Crystal record: ReAlPb (I4mm)

ReAlPb was modelled from ReAlSi (I4mm) by replacing Si by Pb.

The geometry is from PBEsol (Quantum ESPRESSO, 60 Ry cutoff) under symmetry constraints. Values from r2SCAN (VASP) and the hybrid HSE06 (VASP) follow a separate relaxation.

Computing times, on virtual CPUs of a shared Intel Xeon server
Method | k-points | One run
PBEsol (Quantum ESPRESSO) | 9×9×9 | 5.1 min on 1 CPU
r2SCAN (VASP) | 9×9×9 | not given
r2SCANh (VASP) | 5×5×5 | not given
HSE06 (VASP) | 5×5×5 | not given
RPA@r2SCAN (VASP) | n/a | not given
One run is the wall time to compute the 3-atom cell from scratch, at fixed geometry with those k-points, plus any analysis of its bands, orbitals and charges, which differs between methods. Semilocal runs correct the energies, forces and stresses of r2SCANh (VASP) and HSE06 (VASP) for a coarse k-mesh, and a single run's time leaves them out. The RPA's time for a cell covers about twenty starts of its program, on the primitive cell and several k-meshes, which count as one run.

Spin-orbit coupling is left out of the properties listed below, though the crystal holds Pb and Re.

The crystal is tetragonal, I4mm (No. 107), with a = 3.386 Å, c = 9.089 Å. Its sites are Al 2a (0, 0, 0.651); Pb 2a (0, 0, 0.344); Re 2a (0, 0, 0.027).

At 0 K, PBEsol finds no imaginary vibration at the zone centre. In PBEsol it is unstable against its elements. The RPA's numerical error is about 5 meV per atom in a crystal with a clear gap and 15 in one without, or at times three times that, so it doesn't resolve smaller differences. In RPA@r2SCAN (VASP), at the PBEsol geometry and so with some strain energy, this crystal's formation energy from the elements is 0.305 eV/atom.

Property | Method and value
Band gap (eV) | PBEsol gives 0.00, r2SCAN gives 0.18
Formation energy (eV/atom) | PBEsol gives 0.370, r2SCAN gives 0.348, HSE06 gives 0.279
Volume per atom (Å³) | PBEsol gives 17.37, r2SCAN gives 17.61, HSE06 gives 17.29
Bulk modulus (GPa) | PBEsol gives 140
Shear modulus (GPa) | PBEsol gives 96
Debye temperature from elasticity (K) | PBEsol gives 340
Highest TO phonon at Γ (cm⁻¹) | PBEsol gives 319

It has no band gap in PBEsol. The machine-learned potential SevenNet-0 has no result, as it relaxes the crystal to another structure.